Relaxed structures: TiB

In TiB, every B atom was replaced by C or Se. Each began in the structure of TiB, and the atoms and the lattice relaxed within its symmetry.

TiSe (P4/mmm), relaxed in r2SCAN (VASP):
{"group": "P4/mmm", "cell": {"a": 3.201, "c": 3.203}, "sites": [["Se", "1a", 0, 0, 0], ["Ti", "1d", 0.5, 0.5, 0.5]]}

TiSe (started in P4/mmm), relaxed in PBEsol (VASP):
{"group": "Pm-3m", "cell": {"a": 3.158}, "sites": [["Se", "1a", 0, 0, 0], ["Ti", "1b", 0.5, 0.5, 0.5]]}

TiSe (P4/mmm), relaxed in LDA (SIESTA):
{"group": "P4/mmm", "cell": {"a": 3.149, "c": 3.15}, "sites": [["Se", "1a", 0, 0, 0], ["Ti", "1d", 0.5, 0.5, 0.5]]}

TiC (Immm), held on the lattice of TiB, relaxed in r2SCAN (VASP):
{"group": "Immm", "cell": {"a": 3.05, "b": 3.056, "c": 4.561}, "sites": [["C", "2b", 0, 0.5, 0.5], ["Ti", "2d", 0, 0.5, 0]]}
